Crystal record: CaPdRhP2 (I-4m2)

This crystal was built from CaPdNiP2 (I-4m2) by replacing Ni by Rh.

Method
The DFT code relaxed the cell in r2SCAN, with the DFT code's soft PAW datasets, plane waves to 500 eV, Gaussian smearing of 0.1 eV. A copy was also relaxed with the hybrid HSE06.

Computing times, on virtual CPUs of a shared AMD EPYC server
Method | k-points | One run
r2SCAN | 10×10×10 | 54 s on 1 CPU
r2SCAN+SOC | 10×10×10 | 1.9 min on 1 CPU
HSE06 | 8×8×8 | 87 s on 4 CPUs
One run is the wall time to compute the 5-atom cell from scratch, at fixed geometry with those k-points, plus any analysis of its bands, orbitals and charges, which differs between methods.

The formation energy's elemental references include orthorhombic P. The plasma energy is the unscreened one, from the bands' slopes on the Fermi surface, which was sampled on a fine grid of its own, and not on the k-mesh. It is not the plasmon's energy, which is shifted by transitions between bands. Among metals that have been measured, Drude fits to optical data mostly come within 10% of such values for simple and noble metals. They are up to about 40% lower for transition metals and their compounds, and lower still for strongly correlated ones. The mean over directions is a root mean square, and can be far from the value in any one direction: here the values in the basal plane and along c differ by a factor of up to 1.8. The resistivity is only the part that phonons cause in a perfect, ordered crystal, by the Boltzmann equation with harmonic phonons and no thermal expansion. In tests, half of 74 compounds measured 1.1 to 2 times r2SCAN's value, or 1.2 to 2.1 times PBEsol's, in part from their defects. A quarter measured more, carbides often several times as much, and a few about a third less than was computed. The mean over directions is the inverse of the mean conductivity, and is near a polycrystal's value. HSE06 tends to make a metal's bands too wide and its moments too large, so a GGA is often nearer to measurement.

Structure
Tetragonal, I-4m2 (No. 119), with a = 4.061 Å, c = 9.718 Å
P 4e (0, 0, 0.388)
Ca 2a (0, 0, 0)
Rh 2c (0, 1/2, 1/4)
Pd 2d (1/2, 0, 1/4)

Properties
Property | r2SCAN | HSE06
Formation energy (eV/atom) | −0.959 | −1.006
Volume per atom (Å³) | 16.03 | 15.88
Resistivity from phonons at 300 K (mean over directions), in μΩ cm | 29.4 | n/a
Drude plasma energy (mean over directions), in eV | 3.89 | n/a

It has no band gap in r2SCAN, and the states at the Fermi level are mainly Rh d and P p. It has none in HSE06 either.

Stability
At 0 K, r2SCAN finds no imaginary vibration in a supercell of 320 atoms.